Relaxed structures: Ga7P6As

In Ga7P6As, one P atom in 12 (site 1 of 2) was replaced by N, S or Sb. All runs used one cell of 28 atoms, in which the atoms and the lattice relaxed.

Ga7P6As (R3), relaxed in r2SCAN:
{"group": "R3", "cell": {"a": 10.254, "c": 9.494}, "sites": [["As", "3a", 0, 0, 0.5358], ["Ga", "3a", 0, 0, 0.2791], ["Ga", "9b", 0.047, 0.2384, 0.9516], ["Ga", "9b", 0.1386, 0.716, 0.2887], ["P", "9b", 0.0469, 0.2378, 0.2007], ["P", "9b", 0.1424, 0.7134, 0.5374]]}

Ga7P6As (R3), relaxed in PBEsol:
{"group": "R3", "cell": {"a": 10.23, "c": 9.472}, "sites": [["As", "3a", 0, 0, 0.5358], ["Ga", "3a", 0, 0, 0.2788], ["Ga", "9b", 0.047, 0.2384, 0.9515], ["Ga", "9b", 0.1384, 0.7161, 0.2889], ["P", "9b", 0.0469, 0.2378, 0.2006], ["P", "9b", 0.1424, 0.7133, 0.5375]]}

Ga7P6As (R3), relaxed in r2SCAN+rVV10:
{"group": "R3", "cell": {"a": 10.224, "c": 9.466}, "sites": [["As", "3a", 0, 0, 0.5358], ["Ga", "3a", 0, 0, 0.2791], ["Ga", "9b", 0.047, 0.2384, 0.9516], ["Ga", "9b", 0.1386, 0.7161, 0.2887], ["P", "9b", 0.0469, 0.2378, 0.2006], ["P", "9b", 0.1424, 0.7134, 0.5374]]}

N substituting for P (site 1 of 2) in Ga7P6As (R3), 1 in 12, relaxed in r2SCAN:
28
Lattice="5.0631 2.9198 -6.2471 -5.0606 2.9209 -6.2447 -0.0021 5.8429 6.2469" pbc="T T T"
Ga 1.757 4.206 -8.85
As 0.072 5.837 -8.116
Ga 3.619 4.598 -6.09
Ga -2.873 3.345 -5.809
Ga -0.002 5.815 -5.69
Ga -0.708 9.605 -5.749
P 2.91 2.556 -5.092
P -4.378 4.992 -5.087
P 2.204 6.214 -5.06
P -1.438 7.515 -4.993
P 1.486 10.032 -4.973
P -0.731 3.702 -4.948
Ga 2.894 2.497 -2.726
Ga -4.363 5.109 -2.722
Ga 2.155 6.207 -2.688
Ga -1.447 7.52 -2.664
Ga -0.811 3.487 -2.578
N -1.438 1.672 -1.881
P 1.396 4.11 -1.891
P -2.159 5.369 -1.937
P 4.302 6.751 -1.858
P 0.778 7.972 -1.939
P -2.957 9.195 -1.903
Ga -2.244 5.413 0.401
Ga 0.741 7.957 0.4
Ga 1.474 4.143 0.456
As -0.041 5.862 1.279
Ga -0.191 6.048 3.717

N substituting for P (site 1 of 2) in Ga7P6As (R3), 1 in 12, relaxed in PBEsol:
28
Lattice="5.0522 2.9134 -6.2333 -5.0493 2.9145 -6.2305 -0.0024 5.8297 6.2328" pbc="T T T"
Ga 1.759 4.198 -8.831
As 0.075 5.824 -8.095
Ga 3.612 4.588 -6.08
Ga -2.865 3.339 -5.797
Ga -0.001 5.8 -5.671
Ga -0.705 9.585 -5.732
P 2.904 2.554 -5.082
P -4.371 4.978 -5.076
P 2.203 6.198 -5.048
P -1.434 7.499 -4.981
P 1.483 10.011 -4.96
P -0.728 3.691 -4.934
Ga 2.888 2.491 -2.721
Ga -4.356 5.102 -2.717
Ga 2.15 6.191 -2.681
Ga -1.444 7.504 -2.657
Ga -0.81 3.475 -2.571
N -1.434 1.669 -1.876
P 1.391 4.1 -1.887
P -2.152 5.355 -1.938
P 4.291 6.739 -1.851
P 0.777 7.957 -1.94
P -2.954 9.173 -1.901
Ga -2.244 5.4 0.395
Ga 0.74 7.939 0.395
Ga 1.471 4.132 0.456
As -0.043 5.847 1.277
Ga -0.195 6.036 3.711

N substituting for P (site 1 of 2) in Ga7P6As (R3), 1 in 12, relaxed in r2SCAN+rVV10:
28
Lattice="5.0484 2.9113 -6.229 -5.0459 2.9124 -6.2265 -0.0021 5.8259 6.2288" pbc="T T T"
Ga 1.754 4.195 -8.824
As 0.073 5.82 -8.092
Ga 3.609 4.585 -6.074
Ga -2.864 3.336 -5.793
Ga -0.002 5.798 -5.672
Ga -0.705 9.578 -5.73
P 2.902 2.55 -5.078
P -4.367 4.976 -5.073
P 2.199 6.195 -5.045
P -1.434 7.493 -4.978
P 1.482 10.003 -4.957
P -0.729 3.69 -4.932
Ga 2.887 2.49 -2.718
Ga -4.352 5.095 -2.714
Ga 2.148 6.187 -2.68
Ga -1.442 7.498 -2.656
Ga -0.809 3.475 -2.569
N -1.434 1.668 -1.876
P 1.391 4.098 -1.885
P -2.152 5.352 -1.933
P 4.289 6.732 -1.851
P 0.776 7.95 -1.935
P -2.95 9.167 -1.899
Ga -2.239 5.398 0.398
Ga 0.739 7.933 0.397
Ga 1.469 4.132 0.456
As -0.041 5.844 1.276
Ga -0.192 6.031 3.706

S substituting for P (site 1 of 2) in Ga7P6As (R3), 1 in 12, relaxed in r2SCAN:
28
Lattice="5.1051 2.9792 -6.3387 -5.1235 2.9685 -6.3586 0.0185 5.9373 6.3438" pbc="T T T"
As -0.006 5.957 -8.271
Ga -2.928 3.389 -5.895
Ga -0.733 9.75 -5.889
Ga 3.655 4.677 -5.8
Ga -0.015 5.938 -5.828
P 2.92 2.555 -5.117
P -0.745 3.819 -5.089
P -4.371 5.098 -5.131
P 2.183 6.366 -5.091
P -1.456 7.644 -5.083
P 1.464 10.187 -5.124
Ga 2.872 2.532 -2.753
Ga -4.374 5.147 -2.768
Ga 1.426 10.128 -2.782
Ga -0.712 3.894 -2.743
Ga 2.195 6.354 -2.722
Ga -1.462 7.645 -2.719
S -1.457 1.696 -1.913
P 1.465 4.24 -1.938
P -2.196 5.53 -1.944
P 4.372 6.793 -1.897
P 0.744 8.056 -1.94
P -2.919 9.338 -1.914
Ga 1.511 4.216 0.427
Ga -2.238 5.492 0.413
Ga 0.757 8.122 0.42
As 0.003 5.953 1.241
Ga 0.056 5.87 3.662

S substituting for P (site 1 of 2) in Ga7P6As (R3), 1 in 12, relaxed in PBEsol:
28
Lattice="5.1243 2.9681 -6.324 -5.1246 2.9624 -6.3269 0.005 5.9232 6.3221" pbc="T T T"
As 0.002 5.944 -8.238
Ga -2.925 3.38 -5.865
Ga -0.729 9.724 -5.861
Ga 3.669 4.665 -5.789
Ga -0.01 5.922 -5.797
P 2.933 2.543 -5.108
P -0.741 3.804 -5.071
P -4.373 5.084 -5.11
P 2.19 6.345 -5.076
P -1.456 7.624 -5.06
P 1.47 10.158 -5.11
Ga -4.381 5.143 -2.752
Ga 1.435 10.106 -2.767
Ga 2.881 2.525 -2.749
Ga -0.713 3.88 -2.726
Ga 2.203 6.335 -2.713
Ga -1.461 7.629 -2.704
S -1.458 1.695 -1.906
P 1.47 4.225 -1.934
P -2.203 5.516 -1.937
P 4.379 6.772 -1.897
P 0.746 8.029 -1.938
P -2.921 9.314 -1.903
Ga 1.513 4.205 0.427
Ga -2.25 5.478 0.418
Ga 0.754 8.102 0.418
As -0.004 5.936 1.233
Ga 0.047 5.865 3.656

S substituting for P (site 1 of 2) in Ga7P6As (R3), 1 in 12, relaxed in r2SCAN+rVV10:
28
Lattice="5.104 2.9607 -6.3127 -5.1043 2.9534 -6.3164 0.0065 5.9137 6.3143" pbc="T T T"
As 0.006 5.927 -8.223
Ga -2.913 3.372 -5.858
Ga 3.653 4.653 -5.774
Ga -0.009 5.908 -5.79
Ga -0.725 9.703 -5.849
P 2.921 2.538 -5.097
P -0.737 3.795 -5.061
P -4.357 5.071 -5.1
P 2.184 6.332 -5.066
P -1.448 7.607 -5.051
P 1.469 10.138 -5.095
Ga 1.427 10.084 -2.761
Ga 2.871 2.52 -2.743
Ga -0.709 3.874 -2.723
Ga -4.365 5.128 -2.746
Ga 2.193 6.323 -2.707
Ga -1.456 7.611 -2.698
S -1.453 1.689 -1.901
P 1.465 4.217 -1.928
P -2.192 5.502 -1.931
P 4.364 6.76 -1.89
P 0.746 8.016 -1.93
P -2.911 9.296 -1.897
Ga 1.507 4.197 0.427
Ga -2.239 5.467 0.418
Ga 0.752 8.084 0.42
As -0.003 5.925 1.235
Ga 0.047 5.851 3.646

Sb substituting for P (site 1 of 2) in Ga7P6As (R3), 1 in 12, relaxed in r2SCAN:
28
Lattice="5.1692 2.9865 -6.3822 -5.1712 2.9855 -6.3843 0.0019 5.972 6.3833" pbc="T T T"
As -0.048 5.972 -8.341
Ga -2.958 3.4 -5.909
Ga 0.002 5.987 -5.895
Ga -0.76 9.802 -5.949
Ga 3.694 4.701 -5.733
P 1.44 10.22 -5.181
P 2.944 2.543 -5.11
P -0.743 3.878 -5.145
P -4.398 5.121 -5.113
P 2.198 6.414 -5.077
P -1.473 7.682 -5.12
Ga 2.863 2.539 -2.751
Ga -0.696 4.007 -2.786
Ga -4.393 5.138 -2.753
Ga 1.344 10.152 -2.828
Ga 2.237 6.426 -2.716
Ga -1.474 7.686 -2.728
P 1.496 4.301 -1.969
Sb -1.475 1.711 -1.924
P -2.224 5.592 -1.937
P 4.448 6.782 -1.937
P 0.718 8.071 -1.935
P -2.913 9.367 -1.906
Ga 1.526 4.222 0.402
Ga -2.255 5.527 0.44
Ga 0.75 8.174 0.441
As 0.027 5.958 1.224
Ga 0.125 5.841 3.656

Sb substituting for P (site 1 of 2) in Ga7P6As (R3), 1 in 12, relaxed in PBEsol:
28
Lattice="5.1565 2.9793 -6.3667 -5.1589 2.9782 -6.3692 0.0022 5.9579 6.3682" pbc="T T T"
As -0.05 5.957 -8.323
Ga -2.951 3.39 -5.892
Ga 0.001 5.974 -5.88
Ga -0.759 9.778 -5.936
Ga 3.685 4.69 -5.715
P 1.436 10.194 -5.17
P 2.937 2.536 -5.099
P -0.744 3.869 -5.131
P -4.387 5.11 -5.102
P 2.191 6.399 -5.064
P -1.47 7.664 -5.106
Ga -0.695 4.002 -2.779
Ga 1.339 10.124 -2.823
Ga 2.851 2.532 -2.746
Ga -4.381 5.126 -2.749
Ga 2.233 6.412 -2.709
Ga -1.47 7.668 -2.721
P 1.493 4.292 -1.967
Sb -1.472 1.707 -1.918
P -2.22 5.58 -1.93
P 4.438 6.764 -1.933
P 0.716 8.049 -1.929
P -2.904 9.345 -1.897
Ga 1.524 4.212 0.398
Ga -2.25 5.513 0.44
Ga 0.748 8.159 0.44
As 0.029 5.945 1.221
Ga 0.128 5.825 3.651

Sb substituting for P (site 1 of 2) in Ga7P6As (R3), 1 in 12, relaxed in r2SCAN+rVV10:
28
Lattice="5.1533 2.9774 -6.3627 -5.1553 2.9763 -6.3648 0.0019 5.9536 6.3637" pbc="T T T"
As -0.049 5.953 -8.316
Ga -2.949 3.389 -5.89
Ga 0.002 5.969 -5.878
Ga -0.758 9.772 -5.931
Ga 3.683 4.686 -5.714
P 1.435 10.188 -5.166
P 2.935 2.535 -5.094
P -0.742 3.866 -5.129
P -4.384 5.106 -5.097
P 2.191 6.395 -5.062
P -1.469 7.659 -5.104
Ga -0.694 3.996 -2.777
Ga 1.339 10.12 -2.82
Ga 2.852 2.531 -2.743
Ga -4.379 5.122 -2.745
Ga 2.231 6.407 -2.707
Ga -1.469 7.662 -2.72
P 1.492 4.288 -1.964
Sb -1.47 1.706 -1.918
P -2.218 5.575 -1.93
P 4.435 6.761 -1.932
P 0.716 8.046 -1.928
P -2.903 9.338 -1.899
Ga 1.521 4.209 0.399
Ga -2.248 5.51 0.44
Ga 0.747 8.15 0.44
As 0.028 5.94 1.22
Ga 0.126 5.822 3.645
